Computed properties of SrAuSn2 (Cmcm)

The starting structure is a calculated one from the Materials Cloud three-dimensional crystals database, as copied in the data set Massive Atomic Diversity.

The geometry is from r2SCAN (VASP, 450 eV cutoff) under symmetry constraints. Values from PBEsol (GPAW) and the machine-learned potential SevenNet-0 follow a separate relaxation.

Computing times, on virtual CPUs of a shared AMD EPYC server
Method | k-points | One run
r2SCAN (VASP) | 9×9×9 | not given
r2SCAN (GPAW) | 9×9×9 | 13 min on 8 CPUs
PBEsol (GPAW) | 9×9×9 | 3.3 min on 8 CPUs
r2SCAN+D3(BJ) (VASP) | 9×9×9 | not given
SevenNet-0 | n/a | under 1 s on 1 CPU
One run is the wall time to compute the 8-atom cell from scratch, at fixed geometry with those k-points, plus any analysis of its bands, orbitals and charges, which differs between methods.

The density of states is a broadened average over interpolated bands, and can be 20% or more from the value at the Fermi level itself. The k-mesh alone can make changes of about 3% in the density of states, so its trend here is hardly resolved.

data_SrAuSn2
_symmetry_space_group_name_H-M 'Cmcm'
_symmetry_Int_Tables_number 63
_cell_length_a 4.708
_cell_length_b 20.292
_cell_length_c 4.636
_cell_angle_alpha 90
_cell_angle_beta 90
_cell_angle_gamma 90
loop_
_atom_site_label
_atom_site_fract_x
_atom_site_fract_y
_atom_site_fract_z
Sr1 0 0.1071 0.25
Sn1 0 0.4604 0.25
Sn2 0 0.2496 0.75
Au1 0 0.3286 0.25

Method | Formation energy (eV/atom) | Volume per atom (Å³) | Density of states at E_F (states/eV per atom)
r2SCAN | −0.608 | 27.69 | 0.31
PBEsol | −0.609 | 26.92 | 0.35
SevenNet-0 | −0.584 | 28.64 | n/a

It has no band gap in r2SCAN.

At 0 K, SevenNet-0 finds it unstable, with imaginary vibration at the zone centre (down to 32i cm⁻¹).